Relaxed structures: Ba3ZrTi2O9

In Ba3ZrTi2O9, every Ti atom was replaced by Nb, Ru or Sn. Each began in the structure of Ba3ZrTi2O9, and the atoms and the lattice relaxed within its symmetry.

Ba3ZrTi2O9 (P4/mmm), unstable to distortion according to a learned potential, relaxed in PBEsol (VASP):
{"group": "P4/mmm", "cell": {"a": 4.06, "c": 12.079}, "sites": [["Ba", "1a", 0, 0, 0], ["Ba", "2g", 0, 0, 0.3236], ["O", "1c", 0.5, 0.5, 0], ["O", "2e", 0, 0.5, 0.5], ["O", "2h", 0.5, 0.5, 0.3231], ["O", "4i", 0, 0.5, 0.1628], ["Ti", "2h", 0.5, 0.5, 0.1627], ["Zr", "1d", 0.5, 0.5, 0.5]]}

Ba3ZrTi2O9 (P4/mmm), unstable to distortion according to a learned potential, relaxed in PBE (CP2K):
{"group": "P4/mmm", "cell": {"a": 4.128, "c": 12.279}, "sites": [["Ba", "1a", 0, 0, 0], ["Ba", "2g", 0, 0, 0.3237], ["O", "1c", 0.5, 0.5, 0], ["O", "2e", 0, 0.5, 0.5], ["O", "2h", 0.5, 0.5, 0.323], ["O", "4i", 0, 0.5, 0.1629], ["Ti", "2h", 0.5, 0.5, 0.1628], ["Zr", "1d", 0.5, 0.5, 0.5]]}

Ba3ZrNb2O9 (P4/mmm), relaxed in PBEsol (VASP):
{"group": "P4/mmm", "cell": {"a": 4.107, "c": 12.338}, "sites": [["Ba", "1a", 0, 0, 0], ["Ba", "2g", 0, 0, 0.3303], ["Nb", "2h", 0.5, 0.5, 0.1636], ["O", "1c", 0.5, 0.5, 0], ["O", "2e", 0, 0.5, 0.5], ["O", "2h", 0.5, 0.5, 0.3286], ["O", "4i", 0, 0.5, 0.1641], ["Zr", "1d", 0.5, 0.5, 0.5]]}

Ba3ZrSn2O9 (P4/mmm), relaxed in PBE (CP2K):
{"group": "P4/mmm", "cell": {"a": 4.238, "c": 12.635}, "sites": [["Ba", "1a", 0, 0, 0], ["Ba", "2g", 0, 0, 0.3317], ["O", "1c", 0.5, 0.5, 0], ["O", "2e", 0, 0.5, 0.5], ["O", "2h", 0.5, 0.5, 0.3326], ["O", "4i", 0, 0.5, 0.1671], ["Sn", "2h", 0.5, 0.5, 0.1666], ["Zr", "1d", 0.5, 0.5, 0.5]]}

Ba3ZrSn2O9 (P4/mmm), held on the lattice of Ba3ZrTi2O9, relaxed in PBEsol (VASP):
{"group": "P4/mmm", "cell": {"a": 4.059, "c": 12.079}, "sites": [["Ba", "1a", 0, 0, 0], ["Ba", "2g", 0, 0, 0.3312], ["O", "1c", 0.5, 0.5, 0], ["O", "2e", 0, 0.5, 0.5], ["O", "2h", 0.5, 0.5, 0.3312], ["O", "4i", 0, 0.5, 0.1661], ["Sn", "2h", 0.5, 0.5, 0.1657], ["Zr", "1d", 0.5, 0.5, 0.5]]}
